Relaxed structures: Ca2ScAgTe4

In Ca2ScAgTe4, every Sc atom was replaced by In or Lu. Each began in the structure of Ca2ScAgTe4, and the atoms and the lattice relaxed within its symmetry.

Ca2ScAgTe4 (P2/m), relaxed in r2SCAN (VASP):
{"group": "P2/m", "cell": {"a": 7.521, "b": 4.368, "c": 7.646, "beta": 109.66}, "sites": [["Ag", "1a", 0, 0, 0], ["Ca", "1e", 0.5, 0.5, 0], ["Ca", "1g", 0.5, 0, 0.5], ["Sc", "1f", 0, 0.5, 0.5], ["Te", "2m", 0.2331, 0, 0.7352], ["Te", "2n", 0.2289, 0.5, 0.2509]]}

Ca2InAgTe4 (P2/m), relaxed in PBEsol (VASP):
{"group": "P2/m", "cell": {"a": 7.517, "b": 4.338, "c": 7.521, "beta": 109.0}, "sites": [["Ag", "1a", 0, 0, 0], ["Ca", "1f", 0, 0.5, 0.5], ["Ca", "1g", 0.5, 0, 0.5], ["In", "1e", 0.5, 0.5, 0], ["Te", "2m", 0.2533, 0, 0.7628], ["Te", "2n", 0.2452, 0.5, 0.2259]]}

Ca2LuAgTe4 (P2/m), unstable to distortion according to a learned potential, relaxed in PBEsol (VASP):
{"group": "P2/m", "cell": {"a": 7.505, "b": 4.349, "c": 7.573, "beta": 109.9}, "sites": [["Ag", "1a", 0, 0, 0], ["Ca", "1e", 0.5, 0.5, 0], ["Ca", "1g", 0.5, 0, 0.5], ["Lu", "1f", 0, 0.5, 0.5], ["Te", "2m", 0.239, 0, 0.7423], ["Te", "2n", 0.2302, 0.5, 0.2433]]}
